Relaxed structures: YVO4

In YVO4, one Y atom in 8 was replaced by Cr, Pd or Re. All runs used one cell of 48 atoms, in which the atoms and the lattice relaxed.

YVO4 (I41/amd), relaxed in r2SCANh:
{"group": "I4_1/amd", "origin": 2, "cell": {"a": 7.112, "c": 6.271}, "sites": [["O", "16h", 0, 0.0663, 0.7018], ["V", "4a", 0, 0.25, 0.875], ["Y", "4b", 0, 0.25, 0.375]]}

Cr substituting for Y in YVO4 (I41/amd), 1 in 8, spin-polarized, relaxed in r2SCAN:
{"group": "Fmm2", "cell": {"a": 14.046, "b": 14.099, "c": 12.632}, "sites": [["Cr", "4a", 0, 0, 0.3367], ["O", "8c", 0, 0.0919, 0.0329], ["O", "8c", 0, 0.0972, 0.5535], ["O", "8c", 0, 0.1419, 0.3351], ["O", "8c", 0, 0.167, 0.8363], ["O", "8d", 0.09, 0, 0.2111], ["O", "8d", 0.0921, 0, 0.72], ["O", "8d", 0.1387, 0, 0.4106], ["O", "8d", 0.1683, 0, 0.9133], ["O", "16e", 0.0926, 0.2409, 0.1643], ["O", "16e", 0.1572, 0.2494, 0.9604], ["O", "16e", 0.241, 0.092, 0.5836], ["O", "16e", 0.2493, 0.1574, 0.2868], ["V", "4a", 0, 0, 0.1181], ["V", "4a", 0, 0, 0.6292], ["V", "8b", 0.25, 0.25, 0.3734], ["V", "8c", 0, 0.2393, 0.2511], ["V", "8d", 0.2347, 0, 0.4954], ["Y", "4a", 0, 0, 0.8719], ["Y", "8b", 0.25, 0.25, 0.1231], ["Y", "8c", 0, 0.245, 0.501], ["Y", "8d", 0.2489, 0, 0.747]]}

Cr substituting for Y in YVO4 (I41/amd), 1 in 8, spin-polarized, relaxed in PBEsol:
{"group": "Fmm2", "cell": {"a": 13.998, "b": 14.053, "c": 12.547}, "sites": [["Cr", "4a", 0, 0, 0.336], ["O", "8c", 0, 0.0921, 0.0324], ["O", "8c", 0, 0.0979, 0.5539], ["O", "8c", 0, 0.1407, 0.3349], ["O", "8c", 0, 0.1669, 0.8372], ["O", "8d", 0.0906, 0, 0.2116], ["O", "8d", 0.0921, 0, 0.7211], ["O", "8d", 0.1365, 0, 0.4103], ["O", "8d", 0.1689, 0, 0.9127], ["O", "16e", 0.0929, 0.2406, 0.1638], ["O", "16e", 0.157, 0.2493, 0.9609], ["O", "16e", 0.2402, 0.0922, 0.5839], ["O", "16e", 0.249, 0.1571, 0.2861], ["V", "4a", 0, 0, 0.1185], ["V", "4a", 0, 0, 0.6295], ["V", "8b", 0.25, 0.25, 0.3733], ["V", "8c", 0, 0.239, 0.2513], ["V", "8d", 0.2335, 0, 0.495], ["Y", "4a", 0, 0, 0.8724], ["Y", "8b", 0.25, 0.25, 0.123], ["Y", "8c", 0, 0.2453, 0.5016], ["Y", "8d", 0.2485, 0, 0.7465]]}

Cr substituting for Y in YVO4 (I41/amd), 1 in 8, spin-polarized, relaxed in r2SCAN+rVV10:
{"group": "Fmm2", "cell": {"a": 13.993, "b": 14.052, "c": 12.609}, "sites": [["Cr", "4a", 0, 0, 0.3374], ["O", "8c", 0, 0.0922, 0.0329], ["O", "8c", 0, 0.0973, 0.5531], ["O", "8c", 0, 0.142, 0.3356], ["O", "8c", 0, 0.1663, 0.8363], ["O", "8d", 0.0902, 0, 0.2112], ["O", "8d", 0.0923, 0, 0.7199], ["O", "8d", 0.138, 0, 0.4106], ["O", "8d", 0.1681, 0, 0.9133], ["O", "16e", 0.0928, 0.2408, 0.1643], ["O", "16e", 0.157, 0.2491, 0.9605], ["O", "16e", 0.2408, 0.0922, 0.5835], ["O", "16e", 0.249, 0.1571, 0.2867], ["V", "4a", 0, 0, 0.1182], ["V", "4a", 0, 0, 0.629], ["V", "8b", 0.25, 0.25, 0.3733], ["V", "8c", 0, 0.2394, 0.2513], ["V", "8d", 0.2345, 0, 0.4952], ["Y", "4a", 0, 0, 0.8719], ["Y", "8b", 0.25, 0.25, 0.1231], ["Y", "8c", 0, 0.2452, 0.501], ["Y", "8d", 0.249, 0, 0.7468]]}

Cr substituting for Y in YVO4 (I41/amd), 1 in 8, spin-polarized, relaxed in HSE06:
{"group": "Fmm2", "cell": {"a": 14.042, "b": 14.091, "c": 12.591}, "sites": [["Cr", "4a", 0, 0, 0.3357], ["O", "8c", 0, 0.0914, 0.0332], ["O", "8c", 0, 0.0966, 0.5542], ["O", "8c", 0, 0.1421, 0.3341], ["O", "8c", 0, 0.1681, 0.836], ["O", "8d", 0.0894, 0, 0.2107], ["O", "8d", 0.0916, 0, 0.7201], ["O", "8d", 0.1405, 0, 0.4109], ["O", "8d", 0.1685, 0, 0.9138], ["O", "16e", 0.0921, 0.2411, 0.1644], ["O", "16e", 0.1577, 0.2498, 0.9601], ["O", "16e", 0.2413, 0.0915, 0.5835], ["O", "16e", 0.2496, 0.1579, 0.2873], ["V", "4a", 0, 0, 0.1177], ["V", "4a", 0, 0, 0.6294], ["V", "8b", 0.25, 0.25, 0.3735], ["V", "8c", 0, 0.2391, 0.2507], ["V", "8d", 0.2354, 0, 0.4956], ["Y", "4a", 0, 0, 0.8716], ["Y", "8b", 0.25, 0.25, 0.1232], ["Y", "8c", 0, 0.2445, 0.5008], ["Y", "8d", 0.2487, 0, 0.7473]]}

Cr substituting for Y in YVO4 (I41/amd), 1 in 8, spin-polarized, relaxed in r2SCANh:
{"group": "Fmm2", "cell": {"a": 14.014, "b": 14.068, "c": 12.603}, "sites": [["Cr", "4a", 0, 0, 0.3369], ["O", "8c", 0, 0.0918, 0.0332], ["O", "8c", 0, 0.0969, 0.5535], ["O", "8c", 0, 0.1422, 0.3349], ["O", "8c", 0, 0.1671, 0.836], ["O", "8d", 0.0897, 0, 0.211], ["O", "8d", 0.0919, 0, 0.7197], ["O", "8d", 0.1393, 0, 0.4108], ["O", "8d", 0.1683, 0, 0.9136], ["O", "16e", 0.0924, 0.241, 0.1645], ["O", "16e", 0.1574, 0.2494, 0.9602], ["O", "16e", 0.2411, 0.0918, 0.5834], ["O", "16e", 0.2493, 0.1576, 0.287], ["V", "4a", 0, 0, 0.1181], ["V", "4a", 0, 0, 0.6291], ["V", "8b", 0.25, 0.25, 0.3734], ["V", "8c", 0, 0.2393, 0.251], ["V", "8d", 0.235, 0, 0.4954], ["Y", "4a", 0, 0, 0.8717], ["Y", "8b", 0.25, 0.25, 0.1231], ["Y", "8c", 0, 0.2449, 0.5009], ["Y", "8d", 0.249, 0, 0.7471]]}

Pd substituting for Y in YVO4 (I41/amd), 1 in 8, spin-polarized, relaxed in r2SCAN:
48
Lattice="0 7.1239 6.3591 7.0531 0.0306 6.3243 0 7.0626 -6.2896" pbc="T T T"
O 1.291 7.174 -2.036
Y 3.531 7.068 -1.532
O 3.384 4.833 -1.031
O 3.62 9.314 -1.04
V 3.383 3.511 0.031
O 2.226 7.106 0.524
O 4.829 7.086 0.542
O 2.022 3.453 1.123
O 4.693 3.539 1.12
O 2.351 10.632 1.155
V 3.521 7.093 1.634
O 7.049 5.931 2.138
O 7.049 8.615 2.067
O 3.521 1.307 2.698
O 3.511 5.779 2.72
O 3.523 8.401 2.732
O 3.533 12.872 2.755
Y 3.452 3.545 3.2
V 7.049 7.282 3.182
Y 3.592 10.638 3.234
O 5.751 3.661 3.61
O 1.294 10.754 3.645
O 1.368 3.591 3.856
O 5.676 10.685 3.891
O 1.308 7.042 4.308
O 5.754 7.205 4.288
V 7.049 3.611 4.681
Y 3.514 7.099 4.792
V 7.049 10.685 4.846
O 3.66 4.863 5.293
O 3.424 9.344 5.284
O 7.049 2.165 5.592
O 7.049 4.85 5.936
O 7.049 9.379 5.971
O 7.049 11.976 6.009
V 3.661 3.542 6.356
Y 7.049 7.166 6.405
Y 7.049 14.166 6.371
O 4.819 7.136 6.849
O 2.215 7.117 6.866
Pd 7.049 3.417 7.436
O 5.022 3.484 7.448
Y 7.049 10.71 7.924
V 3.524 7.124 7.958
O 7.049 5.848 8.419
O 7.049 8.468 8.468
V 7.049 7.108 9.519
O 5.736 7.072 10.633

Pd substituting for Y in YVO4 (I41/amd), 1 in 8, spin-polarized, relaxed in PBEsol:
48
Lattice="0 7.1075 6.3126 7.0332 0.031 6.2776 0 7.0455 -6.2427" pbc="T T T"
O 1.29 7.164 -2.014
Y 3.52 7.05 -1.519
O 3.375 4.823 -1.03
O 3.607 9.286 -1.039
V 3.374 3.5 0.033
O 2.216 7.087 0.514
O 4.82 7.069 0.531
O 2.007 3.438 1.112
O 4.683 3.53 1.125
O 2.341 10.607 1.16
V 3.511 7.076 1.624
O 7.029 8.607 2.045
O 7.029 5.917 2.118
O 3.511 1.308 2.686
O 3.501 5.761 2.71
O 3.513 8.384 2.72
O 3.523 12.837 2.745
Y 3.447 3.536 3.183
V 7.029 7.274 3.158
Y 3.578 10.612 3.218
O 5.732 3.659 3.583
O 1.292 10.735 3.618
O 1.372 3.585 3.824
O 5.653 10.662 3.858
O 1.309 7.022 4.282
O 5.734 7.195 4.264
V 7.029 3.605 4.657
Y 3.504 7.081 4.759
V 7.029 10.661 4.811
O 3.65 4.854 5.247
O 3.417 9.317 5.239
O 7.029 2.138 5.538
O 7.029 4.851 5.905
O 7.029 9.357 5.936
O 7.029 11.951 5.973
V 3.651 3.531 6.311
Y 7.029 14.126 6.323
Y 7.029 7.157 6.355
O 2.204 7.1 6.809
O 4.808 7.118 6.791
Pd 7.029 3.398 7.363
O 5.017 3.469 7.39
V 3.513 7.107 7.901
Y 7.029 10.689 7.872
O 7.029 5.836 8.343
O 7.029 8.455 8.397
V 7.029 7.094 9.447
O 5.716 7.053 10.56

Pd substituting for Y in YVO4 (I41/amd), 1 in 8, spin-polarized, relaxed in r2SCAN+rVV10:
48
Lattice="0 7.0877 6.3426 7.0293 0.0262 6.3128 0 7.0353 -6.2829" pbc="T T T"
O 1.289 7.147 -2.037
Y 3.518 7.039 -1.535
O 3.371 4.817 -1.033
O 3.614 9.271 -1.043
V 3.371 3.499 0.032
O 2.215 7.071 0.517
O 4.816 7.059 0.534
O 2.014 3.445 1.127
O 4.683 3.523 1.115
O 2.337 10.584 1.145
V 3.509 7.061 1.625
O 7.025 5.9 2.128
O 7.025 8.586 2.061
O 3.513 1.305 2.694
O 3.504 5.749 2.712
O 3.508 8.367 2.723
O 3.517 12.811 2.741
Y 3.445 3.528 3.193
V 7.025 7.251 3.17
Y 3.576 10.59 3.223
O 5.728 3.641 3.598
O 1.292 10.702 3.628
O 1.366 3.571 3.844
O 5.655 10.633 3.874
O 1.306 6.996 4.293
O 5.731 7.173 4.276
V 7.025 3.591 4.67
Y 3.502 7.065 4.778
V 7.025 10.632 4.829
O 3.65 4.843 5.28
O 3.407 9.297 5.27
O 7.025 2.151 5.584
O 7.025 4.834 5.916
O 7.025 9.328 5.954
O 7.025 11.921 5.99
V 3.65 3.525 6.345
Y 7.025 14.103 6.349
Y 7.025 7.128 6.383
O 2.204 7.086 6.847
O 4.805 7.097 6.83
Pd 7.025 3.414 7.43
O 5.007 3.471 7.44
V 3.511 7.088 7.938
Y 7.025 10.655 7.904
O 7.025 5.785 8.396
O 7.025 8.412 8.445
V 7.025 7.05 9.493
O 5.714 7.023 10.606

Pd substituting for Y in YVO4 (I41/amd), 1 in 8, spin-polarized, relaxed in HSE06:
48
Lattice="0 7.1399 6.3511 7.0449 0.0408 6.3051 0 7.0584 -6.2592" pbc="T T T"
O 1.282 7.175 -2.023
Y 3.528 7.068 -1.515
O 3.377 4.823 -1.014
O 3.608 9.325 -1.024
V 3.374 3.505 0.032
O 2.229 7.114 0.538
O 4.816 7.084 0.558
O 2.014 3.434 1.107
O 4.669 3.54 1.119
O 2.367 10.64 1.165
V 3.515 7.097 1.642
O 7.04 5.953 2.15
O 7.04 8.618 2.077
O 3.513 1.299 2.685
O 3.499 5.79 2.718
O 3.523 8.398 2.731
O 3.537 12.889 2.764
Y 3.44 3.547 3.192
V 7.04 7.292 3.185
Y 3.596 10.646 3.238
O 5.75 3.678 3.609
O 1.286 10.777 3.655
O 1.359 3.61 3.858
O 5.677 10.709 3.904
O 1.302 7.072 4.31
O 5.754 7.216 4.282
V 7.04 3.626 4.667
Y 3.508 7.109 4.791
V 7.04 10.708 4.85
O 3.66 4.863 5.291
O 3.428 9.365 5.281
O 7.04 2.184 5.57
O 7.04 4.835 5.942
O 7.04 9.407 5.964
O 7.04 11.992 6.011
V 3.662 3.546 6.337
Y 7.04 7.19 6.404
Y 7.04 14.184 6.372
O 4.807 7.155 6.843
O 2.22 7.125 6.864
Pd 7.04 3.393 7.398
O 5.022 3.475 7.412
V 3.521 7.138 7.947
Y 7.04 10.735 7.913
O 7.04 5.923 8.417
O 7.04 8.511 8.462
V 7.04 7.162 9.509
O 5.734 7.113 10.616

Pd substituting for Y in YVO4 (I41/amd), 1 in 8, spin-polarized, relaxed in r2SCANh:
48
Lattice="0 7.109 6.3473 7.0342 0.0325 6.3104 0 7.044 -6.2736" pbc="T T T"
O 1.285 7.155 -2.033
Y 3.522 7.05 -1.527
O 3.374 4.817 -1.024
O 3.609 9.293 -1.033
V 3.373 3.501 0.032
O 2.222 7.088 0.528
O 4.814 7.069 0.546
O 2.016 3.441 1.118
O 4.676 3.53 1.115
O 2.349 10.606 1.152
V 3.511 7.076 1.633
O 7.03 5.922 2.138
O 7.03 8.595 2.069
O 3.512 1.301 2.689
O 3.501 5.767 2.713
O 3.514 8.378 2.726
O 3.524 12.844 2.75
Y 3.441 3.536 3.192
V 7.03 7.266 3.177
Y 3.584 10.613 3.229
O 5.737 3.656 3.606
O 1.288 10.732 3.643
O 1.361 3.586 3.849
O 5.665 10.663 3.886
O 1.303 7.03 4.3
O 5.741 7.188 4.278
V 7.03 3.606 4.67
Y 3.503 7.083 4.784
V 7.03 10.663 4.838
O 3.652 4.849 5.287
O 3.416 9.326 5.277
O 7.03 2.171 5.584
O 7.03 4.831 5.931
O 7.03 9.361 5.957
O 7.03 11.949 5.997
V 3.653 3.533 6.342
Y 7.03 7.151 6.393
Y 7.03 14.137 6.36
O 4.804 7.121 6.838
O 2.212 7.101 6.856
Pd 7.03 3.406 7.421
O 5.01 3.473 7.428
V 3.515 7.108 7.943
Y 7.03 10.688 7.908
O 7.03 5.846 8.409
O 7.03 8.452 8.454
V 7.03 7.098 9.502
O 5.722 7.063 10.611

Re substituting for Y in YVO4 (I41/amd), 1 in 8, spin-polarized, relaxed in r2SCAN (doubtful):
{"group": "Fmm2", "cell": {"a": 14.041, "b": 14.096, "c": 12.712}, "sites": [["O", "8c", 0, 0.0918, 0.7781], ["O", "8c", 0, 0.0984, 0.3084], ["O", "8c", 0, 0.1432, 0.0875], ["O", "8c", 0, 0.1662, 0.5854], ["O", "8d", 0.0909, 0, 0.9671], ["O", "8d", 0.092, 0, 0.4728], ["O", "8d", 0.1314, 0, 0.1677], ["O", "8d", 0.1731, 0, 0.6642], ["O", "16e", 0.0928, 0.24, 0.915], ["O", "16e", 0.1574, 0.2499, 0.7113], ["O", "16e", 0.2404, 0.0918, 0.3355], ["O", "16e", 0.2489, 0.1572, 0.0383], ["Re", "4a", 0, 0, 0.0907], ["V", "4a", 0, 0, 0.3824], ["V", "4a", 0, 0, 0.8678], ["V", "8b", 0.25, 0.25, 0.1245], ["V", "8c", 0, 0.2405, 0.0013], ["V", "8d", 0.232, 0, 0.2479], ["Y", "4a", 0, 0, 0.6251], ["Y", "8b", 0.25, 0.25, 0.3742], ["Y", "8c", 0, 0.248, 0.2528], ["Y", "8d", 0.2479, 0, 0.4972]]}

Re substituting for Y in YVO4 (I41/amd), 1 in 8, spin-polarized, relaxed in PBEsol:
{"group": "Fmm2", "cell": {"a": 14.002, "b": 14.06, "c": 12.599}, "sites": [["O", "8c", 0, 0.0915, 0.783], ["O", "8c", 0, 0.0984, 0.3069], ["O", "8c", 0, 0.1424, 0.0848], ["O", "8c", 0, 0.1651, 0.5895], ["O", "8d", 0.0915, 0, 0.4736], ["O", "8d", 0.0928, 0, 0.9647], ["O", "8d", 0.1284, 0, 0.1674], ["O", "8d", 0.173, 0, 0.6631], ["O", "16e", 0.093, 0.2414, 0.9142], ["O", "16e", 0.157, 0.2491, 0.7117], ["O", "16e", 0.2388, 0.092, 0.3358], ["O", "16e", 0.248, 0.1568, 0.0376], ["Re", "4a", 0, 0, 0.09], ["V", "4a", 0, 0, 0.3816], ["V", "4a", 0, 0, 0.8707], ["V", "8b", 0.25, 0.25, 0.1243], ["V", "8c", 0, 0.242, 0.0022], ["V", "8d", 0.2306, 0, 0.2469], ["Y", "4a", 0, 0, 0.6254], ["Y", "8b", 0.25, 0.25, 0.374], ["Y", "8c", 0, 0.2474, 0.2541], ["Y", "8d", 0.2461, 0, 0.4956]]}

Re substituting for Y in YVO4 (I41/amd), 1 in 8, spin-polarized, relaxed in r2SCAN+rVV10 (doubtful):
{"group": "Fmm2", "cell": {"a": 13.964, "b": 14.076, "c": 12.71}, "sites": [["O", "8c", 0, 0.0948, 0.778], ["O", "8c", 0, 0.0981, 0.3071], ["O", "8c", 0, 0.1433, 0.0893], ["O", "8c", 0, 0.166, 0.5844], ["O", "8d", 0.0887, 0, 0.9706], ["O", "8d", 0.0929, 0, 0.4711], ["O", "8d", 0.1346, 0, 0.1689], ["O", "8d", 0.1702, 0, 0.6634], ["O", "16e", 0.093, 0.2404, 0.9154], ["O", "16e", 0.1571, 0.2497, 0.2115], ["O", "16e", 0.2432, 0.092, 0.3359], ["O", "16e", 0.2491, 0.1572, 0.0385], ["Re", "4a", 0, 0, 0.0912], ["V", "4a", 0, 0, 0.3815], ["V", "4a", 0, 0, 0.8615], ["V", "8b", 0.25, 0.25, 0.1245], ["V", "8c", 0, 0.24, 0.0014], ["V", "8d", 0.2354, 0, 0.2486], ["Y", "4a", 0, 0, 0.6224], ["Y", "8b", 0.25, 0.25, 0.3742], ["Y", "8c", 0, 0.2462, 0.252], ["Y", "8d", 0.2494, 0, 0.998]]}

Re substituting for Y in YVO4 (I41/amd), 1 in 8, spin-polarized, relaxed in HSE06 (doubtful):
{"group": "Fmm2", "cell": {"a": 14.007, "b": 14.11, "c": 12.696}, "sites": [["O", "8c", 0, 0.0945, 0.7778], ["O", "8c", 0, 0.0976, 0.3092], ["O", "8c", 0, 0.1435, 0.0879], ["O", "8c", 0, 0.1678, 0.5835], ["O", "8d", 0.0887, 0, 0.9697], ["O", "8d", 0.0921, 0, 0.4721], ["O", "8d", 0.1351, 0, 0.1694], ["O", "8d", 0.1721, 0, 0.6644], ["O", "16e", 0.0924, 0.2405, 0.9156], ["O", "16e", 0.1578, 0.2497, 0.211], ["O", "16e", 0.2424, 0.0914, 0.3357], ["O", "16e", 0.2494, 0.158, 0.039], ["Re", "4a", 0, 0, 0.0896], ["V", "4a", 0, 0, 0.3824], ["V", "4a", 0, 0, 0.8608], ["V", "8b", 0.25, 0.25, 0.1245], ["V", "8c", 0, 0.2396, 0.0007], ["V", "8d", 0.2344, 0, 0.249], ["Y", "4a", 0, 0, 0.6223], ["Y", "8b", 0.25, 0.25, 0.3742], ["Y", "8c", 0, 0.2457, 0.2517], ["Y", "8d", 0.2496, 0, 0.9983]]}

Re substituting for Y in YVO4 (I41/amd), 1 in 8, spin-polarized, relaxed in r2SCANh (doubtful):
{"group": "Fmm2", "cell": {"a": 13.986, "b": 14.092, "c": 12.703}, "sites": [["O", "8c", 0, 0.0947, 0.7781], ["O", "8c", 0, 0.0977, 0.3078], ["O", "8c", 0, 0.1436, 0.0886], ["O", "8c", 0, 0.1669, 0.5839], ["O", "8d", 0.0886, 0, 0.9703], ["O", "8d", 0.0925, 0, 0.4713], ["O", "8d", 0.1356, 0, 0.1689], ["O", "8d", 0.1707, 0, 0.6641], ["O", "16e", 0.0926, 0.2406, 0.9156], ["O", "16e", 0.1575, 0.2497, 0.2112], ["O", "16e", 0.2431, 0.0917, 0.3358], ["O", "16e", 0.2493, 0.1577, 0.0388], ["Re", "4a", 0, 0, 0.0903], ["V", "4a", 0, 0, 0.3818], ["V", "4a", 0, 0, 0.8611], ["V", "8b", 0.25, 0.25, 0.1246], ["V", "8c", 0, 0.2399, 0.001], ["V", "8d", 0.2353, 0, 0.2489], ["Y", "4a", 0, 0, 0.6223], ["Y", "8b", 0.25, 0.25, 0.3742], ["Y", "8c", 0, 0.2459, 0.2517], ["Y", "8d", 0.2494, 0, 0.9984]]}
